Relaxed structures: Ge10Si5C

One point defect at a time was put into Ge10Si5C: Si vacancy (site 1 of 5); Ge vacancy (site 4 of 10); Ge vacancy (site 10 of 10). The perfect cell has 32 atoms. Its lattice was held, and the atoms relaxed.

Ge10Si5C (P1), relaxed in r2SCAN:
32
Lattice="0 7.7343 0 0.5929 3.8672 -6.6799 -12.6518 -1.9336 0.0084" pbc="T T T"
Ge -12.013 1.933 -6.623
Ge -12.013 5.8 -6.623
Ge -5.134 5.801 -6.068
Ge -5.134 9.668 -6.068
Ge -2.683 5.801 -5.841
Ge -2.683 9.668 -5.841
Ge -8.458 3.867 -5.01
Ge -8.458 7.734 -5.01
Ge -6.004 3.867 -4.925
Ge -6.004 7.734 -4.925
Ge -11.202 1.934 -4.302
Ge -11.202 5.801 -4.302
C -9.182 1.934 -4.132
C -9.182 5.801 -4.132
Si -1.935 1.934 -3.58
Si -1.935 5.801 -3.58
Si -12.241 3.868 -3.34
Si -12.241 7.735 -3.34
Si -5.203 3.867 -2.709
Si -5.203 7.734 -2.709
Ge -2.819 3.867 -2.5
Ge -2.819 7.734 -2.5
Ge -8.628 1.934 -2.145
Ge -8.628 5.801 -2.145
Ge -6.199 1.934 -1.766
Ge -6.199 5.801 -1.766
Si -11.808 0 -1.063
Si -11.808 3.867 -1.063
Ge -9.459 0 -0.858
Ge -9.459 3.867 -0.858
Si -2.333 0 -0.169
Si -2.333 3.867 -0.169

Ge10Si5C (started in P1), relaxed in PBEsol (doubtful: it relaxed to a cell whose proportions differ from the given one's by over 8%):
{"group": "Cm", "cell": {"a": 25.273, "b": 3.861, "c": 6.697, "beta": 95.09}, "sites": [["C", "2a", 0.3772, 0.5, 0.6206], ["Ge", "2a", 0.1196, 0, 0.3742], ["Ge", "2a", 0.1272, 0.5, 0.8751], ["Ge", "2a", 0.2249, 0.5, 0.9093], ["Ge", "2a", 0.2513, 0.5, 0.266], ["Ge", "2a", 0.2549, 0, 0.7364], ["Ge", "2a", 0.3487, 0.5, 0.3241], ["Ge", "2a", 0.3524, 0, 0.7487], ["Ge", "2a", 0.3767, 0, 0.1286], ["Ge", "2a", 0.4574, 0.5, 0.645], ["Ge", "2a", 0.498, 0.5, 0.9918], ["Si", "2a", 0.0888, 0.5, 0.5373], ["Si", "2a", 0.0928, 0, 0.0247], ["Si", "2a", 0.2145, 0, 0.4055], ["Si", "2a", 0.4706, 0, 0.1608], ["Si", "2a", 0.4954, 0, 0.5022]]}

A neutral Si vacancy (site 1 of 5) in Ge10Si5C (P1), 32-atom cell, relaxed in r2SCAN:
31
Lattice="0 7.7343 0 0.5929 3.8672 -6.6799 -12.6518 -1.9336 0.0084" pbc="T T T"
Ge -5.122 9.677 -6.06
Ge -4.993 5.794 -5.969
Ge -2.674 9.675 -5.771
Ge -2.486 5.794 -5.498
Ge -8.494 7.727 -5.175
Ge -8.442 3.876 -5.081
Ge -6.004 7.729 -4.97
Ge -5.979 3.871 -4.9
Ge -11.157 1.858 -4.373
Ge -11.17 5.897 -4.395
C -9.158 1.877 -4.211
C -9.182 5.852 -4.224
Si -1.974 1.933 -3.494
Si -12.277 0.002 -3.309
Si -1.65 5.802 -3.149
Si -5.199 3.873 -2.672
Si -5.238 7.727 -2.719
Ge -2.817 3.858 -2.356
Ge -2.841 7.741 -2.371
Ge -8.619 1.925 -2.208
Ge -8.662 5.809 -2.229
Ge -6.227 5.798 -1.756
Ge -6.149 1.934 -1.693
Si -12.164 3.863 -1.545
Ge -9.7 3.861 -1.128
Si -11.819 -0.001 -1.047
Ge -9.461 0.002 -0.915
Si -2.333 0.042 -0.039
Ge -12.617 2.002 -0.037
Si -2.34 3.826 -0.025
Ge -12.603 5.726 -0.032

A neutral Si vacancy (site 1 of 5) in Ge10Si5C (P1), 32-atom cell, relaxed in PBEsol (doubtful: it relaxed to a cell whose proportions differ from the given one's by over 8%):
31
Lattice="0 7.7221 0 0.5908 3.8611 -6.6713 -12.6365 -1.9305 0.0058" pbc="T T T"
Ge -5.128 9.657 -6.054
Ge -4.977 5.788 -5.958
Ge -2.678 9.658 -5.772
Ge -2.467 5.786 -5.483
Ge -8.447 3.871 -5.056
Ge -8.532 7.715 -5.144
Ge -6.03 7.712 -4.96
Ge -5.98 3.867 -4.893
Ge -11.179 5.797 -4.36
Ge -11.165 1.956 -4.33
C -9.155 1.904 -4.194
C -9.182 5.814 -4.21
Si -1.954 1.929 -3.503
Si -12.242 7.727 -3.338
Si -1.62 5.795 -3.147
Si -5.179 3.867 -2.674
Si -5.228 7.714 -2.722
Ge -2.799 3.851 -2.361
Ge -2.829 7.73 -2.377
Ge -8.609 1.926 -2.207
Ge -8.658 5.794 -2.229
Ge -6.223 5.787 -1.756
Ge -6.138 1.932 -1.687
Si -12.14 3.857 -1.623
Si -11.827 -0.003 -1.065
Ge -9.697 3.854 -1.102
Ge -9.46 0.002 -0.91
Si -2.319 0.038 -0.048
Ge -12.578 2.016 -0.046
Si -2.322 3.822 -0.032
Ge -12.565 5.696 -0.036

A neutral Ge vacancy (site 4 of 10) in Ge10Si5C (P1), 32-atom cell, relaxed in r2SCAN:
31
Lattice="0 7.7343 0 0.5929 3.8672 -6.6799 -12.6518 -1.9336 0.0084" pbc="T T T"
Ge -11.959 1.921 -6.554
Ge -12.022 5.818 -6.585
Ge -5.134 5.8 -6.193
Ge -5.121 9.667 -6.174
Ge -2.679 5.803 -5.886
Ge -2.649 9.667 -5.833
Ge -6.338 3.868 -5.337
Ge -5.978 7.728 -5.004
Ge -8.453 7.729 -4.921
Ge -11.182 1.85 -4.21
Ge -11.216 5.893 -4.225
C -9.296 1.473 -3.883
C -9.322 6.257 -3.892
Si -1.901 5.799 -3.627
Si -1.971 1.934 -3.528
Si -12.19 3.864 -3.32
Si -12.292 0.012 -3.14
Si -5.376 3.882 -3.056
Si -5.183 7.715 -2.785
Ge -2.945 3.898 -2.612
Ge -2.808 7.7 -2.502
Ge -8.565 1.893 -2.129
Ge -8.602 5.841 -2.126
Ge -6.134 1.966 -1.904
Ge -6.169 5.763 -1.882
Si -11.794 3.866 -1.041
Si -11.589 0.01 -0.857
Ge -9.451 3.858 -0.833
Ge -9.139 0.007 -0.6
Si -2.377 3.873 -0.252
Si -2.292 -0.002 -0.172

A neutral Ge vacancy (site 4 of 10) in Ge10Si5C (P1), 32-atom cell, relaxed in PBEsol (doubtful: it relaxed to a cell whose proportions differ from the given one's by over 8%):
31
Lattice="0 7.7221 0 0.5908 3.8611 -6.6713 -12.6365 -1.9305 0.0058" pbc="T T T"
Ge -12.018 5.806 -6.579
Ge -11.94 1.921 -6.546
Ge -5.143 5.779 -6.18
Ge -5.126 9.663 -6.158
Ge -2.691 5.792 -5.879
Ge -2.654 9.653 -5.822
Ge -6.399 3.861 -5.339
Ge -5.974 7.716 -4.992
Ge -8.448 7.716 -4.902
Ge -11.157 1.85 -4.206
Ge -11.197 5.883 -4.224
C -9.276 1.485 -3.882
C -9.307 6.231 -3.893
Si -1.89 5.788 -3.629
Si -1.963 1.932 -3.522
Si -12.171 3.858 -3.325
Si -12.271 0.015 -3.134
Si -5.374 3.879 -3.083
Si -5.168 7.699 -2.777
Ge -2.951 3.895 -2.619
Ge -2.794 7.682 -2.495
Ge -8.548 1.897 -2.135
Ge -8.596 5.826 -2.13
Ge -6.115 1.968 -1.906
Ge -6.159 5.747 -1.879
Si -11.782 3.858 -1.044
Si -11.556 0.013 -0.86
Ge -9.433 3.85 -0.819
Ge -9.11 0.01 -0.591
Si -2.386 3.866 -0.26
Si -2.283 -0.001 -0.167

A neutral Ge vacancy (site 10 of 10) in Ge10Si5C (P1), 32-atom cell, relaxed in r2SCAN:
31
Lattice="0 7.7343 0 0.5929 3.8672 -6.6799 -12.6518 -1.9336 0.0084" pbc="T T T"
Ge 0.542 3.854 -6.622
Ge 0.53 7.752 -6.639
Ge -5.098 5.799 -6.092
Ge -2.657 5.804 -5.861
Ge -3.128 9.674 -5.832
Ge -8.532 3.853 -5.015
Ge -8.528 7.74 -5.007
Ge -6.046 3.94 -4.866
Ge -6.051 7.637 -4.842
Ge -11.276 1.929 -4.305
Ge -11.322 5.805 -4.319
C -9.307 5.801 -4.163
C -9.247 1.93 -4.14
Si -2.031 1.941 -3.669
Si -2.01 5.797 -3.57
Si -12.315 3.863 -3.337
Si -12.34 7.739 -3.348
Si -5.183 3.805 -2.685
Si -5.16 7.8 -2.677
Ge -2.817 3.848 -2.463
Ge -2.792 7.757 -2.46
Ge -8.725 1.926 -2.151
Ge -8.737 5.806 -2.196
Ge -6.291 5.809 -2.154
Ge -6.304 1.931 -1.755
Si -11.928 -0.002 -1.061
Si -11.87 3.873 -1.059
Ge -9.559 -0.008 -0.867
Ge -9.513 3.874 -0.865
Si -2.446 -0.102 -0.102
Si -2.457 3.976 -0.111

A neutral Ge vacancy (site 10 of 10) in Ge10Si5C (P1), 32-atom cell, relaxed in PBEsol (doubtful: it relaxed to a cell whose proportions differ from the given one's by over 8%):
31
Lattice="0 7.7221 0 0.5908 3.8611 -6.6713 -12.6365 -1.9305 0.0058" pbc="T T T"
Ge 0.522 3.846 -6.599
Ge 0.51 7.749 -6.62
Ge -5.19 5.778 -5.988
Ge -2.731 5.803 -5.85
Ge -3.161 9.674 -5.816
Ge -5.941 3.632 -4.991
Ge -8.472 3.808 -4.993
Ge -8.48 7.744 -4.976
Ge -5.974 7.873 -4.932
Ge -11.248 1.925 -4.296
Ge -11.261 5.793 -4.319
C -9.25 5.793 -4.159
C -9.233 1.919 -4.139
Si -2.041 1.941 -3.657
Si -2.009 5.794 -3.577
Si -12.329 7.72 -3.361
Si -12.3 3.862 -3.344
Si -5.198 3.788 -2.727
Si -5.172 7.812 -2.691
Ge -2.828 3.852 -2.455
Ge -2.802 7.744 -2.453
Ge -8.708 1.919 -2.157
Ge -8.721 5.798 -2.191
Ge -6.265 5.807 -2.135
Ge -6.285 1.939 -1.696
Si -11.936 -0.001 -1.068
Si -11.861 3.872 -1.065
Ge -9.557 -0.008 -0.848
Ge -9.498 3.865 -0.842
Si -2.469 -0.082 -0.095
Si -2.487 3.971 -0.101
